Relaxed structures: TaSn3S7Se

One point defect at a time was put into TaSn3S7Se: S vacancy (site 5 of 7); Se-on-S antisite (site 7 of 7); Se-on-Sn antisite (site 3 of 3). The perfect cell has 36 atoms. Its lattice was held, and the atoms relaxed.

TaSn3S7Se (P3m1), relaxed in r2SCAN+D3(BJ):
{"group": "P3m1", "cell": {"a": 3.608, "c": 23.903}, "sites": [["S", "1b", "1/3", "2/3", 0.3152], ["S", "1b", "1/3", "2/3", 0.5667], ["S", "1b", "1/3", "2/3", 0.8072], ["S", "1c", "2/3", "1/3", 0.1913], ["S", "1c", "2/3", "1/3", 0.4428], ["S", "1c", "2/3", "1/3", 0.6893], ["S", "1c", "2/3", "1/3", 0.9294], ["Se", "1b", "1/3", "2/3", 0.0601], ["Sn", "1a", 0, 0, 0.2533], ["Sn", "1a", 0, 0, 0.5048], ["Sn", "1a", 0, 0, 0.9916], ["Ta", "1a", 0, 0, 0.7483]]}

TaSn3S7Se (P3m1), relaxed in rVV10:
{"group": "P3m1", "cell": {"a": 3.68, "c": 23.649}, "sites": [["S", "1b", "1/3", "2/3", 0.1896], ["S", "1b", "1/3", "2/3", 0.4405], ["S", "1b", "1/3", "2/3", 0.6882], ["S", "1b", "1/3", "2/3", 0.9275], ["S", "1c", "2/3", "1/3", 0.3175], ["S", "1c", "2/3", "1/3", 0.5682], ["S", "1c", "2/3", "1/3", 0.8079], ["Se", "1c", "2/3", "1/3", 0.0628], ["Sn", "1a", 0, 0, 0.2537], ["Sn", "1a", 0, 0, 0.5044], ["Sn", "1a", 0, 0, 0.9918], ["Ta", "1a", 0, 0, 0.7481]]}

TaSn3S7Se (P3m1), relaxed in r2SCAN+D3(BJ)-ATM:
{"group": "P3m1", "cell": {"a": 3.612, "c": 24.1}, "sites": [["S", "1b", "1/3", "2/3", 0.1918], ["S", "1b", "1/3", "2/3", 0.4434], ["S", "1b", "1/3", "2/3", 0.6898], ["S", "1b", "1/3", "2/3", 0.9298], ["S", "1c", "2/3", "1/3", 0.3147], ["S", "1c", "2/3", "1/3", 0.5663], ["S", "1c", "2/3", "1/3", 0.8067], ["Se", "1c", "2/3", "1/3", 0.0595], ["Sn", "1a", 0, 0, 0.2533], ["Sn", "1a", 0, 0, 0.5049], ["Sn", "1a", 0, 0, 0.9915], ["Ta", "1a", 0, 0, 0.7483]]}

A neutral S vacancy (site 5 of 7) in TaSn3S7Se (P3m1), 36-atom cell, relaxed in r2SCAN+D3(BJ):
35
Lattice="0 6.2492 0 -5.412 -3.1246 0 0 0 23.903" pbc="T T T"
Sn -3.651 0.024 0.175
Sn -0.043 0.025 0.175
Sn -1.848 3.15 0.174
S -1.842 -1.018 1.659
S -3.647 2.104 1.659
S -0.042 2.107 1.66
S -3.598 4.161 4.492
S -5.342 0.979 4.662
S -1.715 1.012 4.662
Ta -3.347 -0.177 5.982
Ta -5.128 2.987 5.982
Ta -1.955 3.212 6.042
S -5.319 -1.095 7.267
S -3.466 1.966 7.462
S -1.632 5.143 7.462
S -5.295 0.825 10.28
S -1.558 1.048 10.28
S -3.337 4.01 10.672
Sn -3.345 0.073 11.614
Sn -5.344 2.861 11.614
Sn -1.551 2.978 12.46
S -1.737 -0.703 13.36
S -3.867 1.856 13.36
S -3.786 -1.98 16.323
S -1.977 1.161 16.34
S -0.19 4.256 16.34
Sn -3.789 0.101 17.808
Sn -0.178 0.106 17.808
Sn -1.981 3.227 17.831
S -1.982 -0.933 19.294
S -3.791 2.183 19.294
S -0.166 2.179 19.302
Se -3.656 -2.056 22.439
Se -1.851 1.069 22.439
Se -0.047 4.193 22.439

A neutral S vacancy (site 5 of 7) in TaSn3S7Se (P3m1), 36-atom cell, relaxed in rVV10:
35
Lattice="0 6.3738 0 -5.5198 -3.1869 0 0 0 23.6491" pbc="T T T"
Sn -3.722 0.024 0.168
Sn -0.042 0.025 0.168
Sn -1.884 3.212 0.167
S -1.874 -1.041 1.685
S -3.716 2.143 1.685
S -0.039 2.147 1.687
S -3.655 4.235 4.427
S -5.44 1.001 4.601
S -1.747 1.023 4.601
Ta -3.404 -0.184 5.925
Ta -5.223 3.039 5.925
Ta -1.987 3.272 5.994
S -5.419 -1.121 7.206
S -3.527 2.01 7.42
S -1.664 5.237 7.42
S -5.408 0.823 10.145
S -1.577 1.085 10.145
S -3.386 4.079 10.522
Sn -3.401 0.066 11.476
Sn -5.437 2.912 11.476
Sn -1.597 3.047 12.415
S -1.768 -0.695 13.271
S -3.962 1.879 13.271
S -3.872 -2.014 16.087
S -2.024 1.202 16.112
S -0.213 4.339 16.112
Sn -3.876 0.107 17.604
Sn -0.191 0.117 17.604
Sn -2.03 3.297 17.644
S -2.032 -0.941 19.126
S -3.881 2.23 19.126
S -0.173 2.224 19.139
Se -3.729 -2.096 22.137
Se -1.889 1.09 22.136
Se -0.049 4.277 22.136

A neutral S vacancy (site 5 of 7) in TaSn3S7Se (P3m1), 36-atom cell, relaxed in r2SCAN+D3(BJ)-ATM:
35
Lattice="0 6.2557 0 -5.4176 -3.1279 0 0 0 24.0997" pbc="T T T"
Sn -3.655 0.025 0.178
Sn -0.043 0.025 0.178
Sn -1.85 3.153 0.177
S -1.845 -1.019 1.662
S -3.652 2.107 1.662
S -0.042 2.11 1.663
S -3.602 4.165 4.542
S -5.348 0.981 4.712
S -1.718 1.013 4.712
Ta -3.351 -0.177 6.031
Ta -5.134 2.99 6.031
Ta -1.958 3.216 6.092
S -5.325 -1.096 7.314
S -3.471 1.968 7.511
S -1.634 5.149 7.511
S -5.297 0.827 10.371
S -1.559 1.046 10.371
S -3.344 4.016 10.767
Sn -3.348 0.076 11.708
Sn -5.351 2.861 11.708
Sn -1.557 2.984 12.549
S -1.737 -0.701 13.454
S -3.873 1.855 13.454
S -3.788 -1.983 16.473
S -1.978 1.16 16.488
S -0.188 4.261 16.488
Sn -3.791 0.1 17.957
Sn -0.176 0.105 17.957
Sn -1.981 3.229 17.978
S -1.983 -0.936 19.442
S -3.793 2.185 19.442
S -0.166 2.181 19.449
Se -3.659 -2.058 22.639
Se -1.853 1.069 22.638
Se -0.047 4.198 22.638

A neutral Se-on-S antisite (site 7 of 7) in TaSn3S7Se (P3m1), 36-atom cell, relaxed in r2SCAN+D3(BJ):
{"group": "P31m", "cell": {"a": 6.249, "c": 23.903}, "sites": [["S", "1a", 0, 0, 0.0718], ["S", "1a", 0, 0, 0.311], ["S", "1a", 0, 0, 0.5566], ["S", "2b", "1/3", "2/3", 0.0718], ["S", "2b", "1/3", "2/3", 0.311], ["S", "2b", "1/3", "2/3", 0.5566], ["S", "2b", "1/3", "2/3", 0.807], ["S", "3c", 0, 0.3324, 0.6831], ["S", "3c", 0, 0.3333, 0.1932], ["S", "3c", 0, 0.3333, 0.4328], ["Se", "1a", 0, 0, 0.8135], ["Se", "3c", 0, 0.3339, 0.9411], ["Sn", "3c", 0, 0.6639, 0.745], ["Sn", "3c", 0, 0.6667, 0.4947], ["Sn", "3c", 0, 0.6667, 0.0096], ["Ta", "3c", 0, 0.6666, 0.252]]}

A neutral Se-on-S antisite (site 7 of 7) in TaSn3S7Se (P3m1), 36-atom cell, relaxed in rVV10:
{"group": "P31m", "cell": {"a": 6.374, "c": 23.649}, "sites": [["S", "1a", 0, 0, 0.0737], ["S", "1a", 0, 0, 0.3122], ["S", "1a", 0, 0, 0.5589], ["S", "2b", "1/3", "2/3", 0.0738], ["S", "2b", "1/3", "2/3", 0.3121], ["S", "2b", "1/3", "2/3", 0.5589], ["S", "2b", "1/3", "2/3", 0.8086], ["S", "3c", 0, 0.3326, 0.6807], ["S", "3c", 0, 0.3333, 0.4312], ["S", "3c", 0, 0.3333, 0.1925], ["Se", "1a", 0, 0, 0.8155], ["Se", "3c", 0, 0.3344, 0.9385], ["Sn", "3c", 0, 0.6636, 0.7446], ["Sn", "3c", 0, 0.6666, 0.4951], ["Sn", "3c", 0, 0.6668, 0.0095], ["Ta", "3c", 0, 0.6669, 0.2523]]}

A neutral Se-on-S antisite (site 7 of 7) in TaSn3S7Se (P3m1), 36-atom cell, relaxed in r2SCAN+D3(BJ)-ATM:
{"group": "P31m", "cell": {"a": 6.256, "c": 24.1}, "sites": [["S", "1a", 0, 0, 0.0713], ["S", "1a", 0, 0, 0.3104], ["S", "1a", 0, 0, 0.5559], ["S", "2b", "1/3", "2/3", 0.0714], ["S", "2b", "1/3", "2/3", 0.3106], ["S", "2b", "1/3", "2/3", 0.5559], ["S", "2b", "1/3", "2/3", 0.8065], ["S", "3c", 0, 0.3324, 0.6836], ["S", "3c", 0, 0.3333, 0.1937], ["S", "3c", 0, 0.3333, 0.4332], ["Se", "1a", 0, 0, 0.8129], ["Se", "3c", 0, 0.3339, 0.9417], ["Sn", "3c", 0, 0.664, 0.745], ["Sn", "3c", 0, 0.6667, 0.4946], ["Sn", "3c", 0, 0.6667, 0.0097], ["Ta", "3c", 0, 0.6663, 0.2521]]}

A neutral Se-on-Sn antisite (site 3 of 3) in TaSn3S7Se (P3m1), 36-atom cell, relaxed in r2SCAN+D3(BJ):
{"group": "P31m", "cell": {"a": 6.249, "c": 23.903}, "sites": [["S", "3c", 0, 0.3291, 0.8085], ["S", "3c", 0, 0.3333, 0.07], ["S", "3c", 0, 0.3333, 0.3107], ["S", "3c", 0, 0.3338, 0.5577], ["S", "3c", 0, 0.6667, 0.1927], ["S", "3c", 0, 0.667, 0.4338], ["S", "3c", 0, 0.6713, 0.6853], ["Se", "1a", 0, 0, 0.7467], ["Se", "3c", 0, 0.6666, 0.9392], ["Sn", "1a", 0, 0, 0.0078], ["Sn", "1a", 0, 0, 0.4959], ["Sn", "2b", "1/3", "2/3", 0.0078], ["Sn", "2b", "1/3", "2/3", 0.4957], ["Sn", "2b", "1/3", "2/3", 0.7469], ["Ta", "1a", 0, 0, 0.2517], ["Ta", "2b", "1/3", "2/3", 0.2517]]}

A neutral Se-on-Sn antisite (site 3 of 3) in TaSn3S7Se (P3m1), 36-atom cell, relaxed in rVV10:
{"group": "P31m", "cell": {"a": 6.374, "c": 23.649}, "sites": [["S", "3c", 0, 0.3295, 0.8103], ["S", "3c", 0, 0.3329, 0.0719], ["S", "3c", 0, 0.3334, 0.3118], ["S", "3c", 0, 0.3341, 0.5601], ["S", "3c", 0, 0.6667, 0.192], ["S", "3c", 0, 0.6672, 0.4323], ["S", "3c", 0, 0.671, 0.6829], ["Se", "1a", 0, 0, 0.7464], ["Se", "3c", 0, 0.666, 0.9365], ["Sn", "1a", 0, 0, 0.0074], ["Sn", "1a", 0, 0, 0.4965], ["Sn", "2b", "1/3", "2/3", 0.0077], ["Sn", "2b", "1/3", "2/3", 0.4961], ["Sn", "2b", "1/3", "2/3", 0.7466], ["Ta", "1a", 0, 0, 0.2519], ["Ta", "2b", "1/3", "2/3", 0.2519]]}

A neutral Se-on-Sn antisite (site 3 of 3) in TaSn3S7Se (P3m1), 36-atom cell, relaxed in r2SCAN+D3(BJ)-ATM:
{"group": "P31m", "cell": {"a": 6.256, "c": 24.1}, "sites": [["S", "3c", 0, 0.3292, 0.808], ["S", "3c", 0, 0.3331, 0.0695], ["S", "3c", 0, 0.3333, 0.3101], ["S", "3c", 0, 0.3338, 0.5572], ["S", "3c", 0, 0.6667, 0.1933], ["S", "3c", 0, 0.667, 0.4343], ["S", "3c", 0, 0.6712, 0.6858], ["Se", "1a", 0, 0, 0.7468], ["Se", "3c", 0, 0.6664, 0.9398], ["Sn", "1a", 0, 0, 0.0077], ["Sn", "1a", 0, 0, 0.4958], ["Sn", "2b", "1/3", "2/3", 0.0079], ["Sn", "2b", "1/3", "2/3", 0.4956], ["Sn", "2b", "1/3", "2/3", 0.7469], ["Ta", "1a", 0, 0, 0.2517], ["Ta", "2b", "1/3", "2/3", 0.2517]]}
